Computed properties of NbSi6C7 (R3m)

NbSi6C7 was built from SnSi6C7 (R3m; itself made from SiC by substitution) by replacing Sn by Ge, then replacing Ge by Nb.

Method
The DFT code relaxed the cell in PBE, with the DFT code's soft PAW datasets, plane waves to 420 eV, Gaussian smearing of 0.1 eV. A copy was also relaxed with the machine-learned potential MACE-MPA-0 and r2SCAN+rVV10.

Computing times, on virtual CPUs of a shared Intel Xeon (Granite Rapids) server
Method | k-points | One run
PBE | 11×11×11 | 3.9 min on 1 CPU
r2SCAN+rVV10 | 11×11×11 | 2.5 min on 2 CPUs
MACE-MPA-0 | n/a | under 1 s on 1 CPU
One run is the wall time to compute the 14-atom cell from scratch, at fixed geometry with those k-points, plus any analysis of its bands, orbitals and charges, which differs between methods.

The density of states is a broadened average over interpolated bands, and can be 20% or more from the value at the Fermi level itself. The formation energy's elemental references include diamond-cubic C.

Structure
The crystal is trigonal, R3m (No. 160, hexagonal axes), with a = 3.125 Å, c = 54.814 Å. Its sites are C 3a (0, 0, 0.1533), 3a (0, 0, 0.2453), 3a (0, 0, 0.3944), 3a (0, 0, 0.5326), 3a (0, 0, 0.6817), 3a (0, 0, 0.7740), 3a (0, 0, 0.9693); Si 3a (0, 0, 0.1882), 3a (0, 0, 0.4293), 3a (0, 0, 0.5678), 3a (0, 0, 0.7166), 3a (0, 0, 0.8088), 3a (0, 0, 0.0038); Nb 3a (0, 0, 0.2849).

Properties
Formation energy (eV/atom): PBE gives −0.145, MACE-MPA-0 gives −0.185, r2SCAN+rVV10 gives −0.223
Volume per atom (Å³): PBE gives 11.04, MACE-MPA-0 gives 11.14, r2SCAN+rVV10 gives 10.85
Bulk modulus (GPa): MACE-MPA-0 gives 204
Density of states within 0.4 eV of E_F (states/eV per atom): PBE gives 0.17, r2SCAN+rVV10 gives 0.16

It has no band gap in PBE, and the states at the Fermi level are mainly Nb d.

Stability
At 0 K, MACE-MPA-0 finds no imaginary vibration in a supercell of 56 atoms.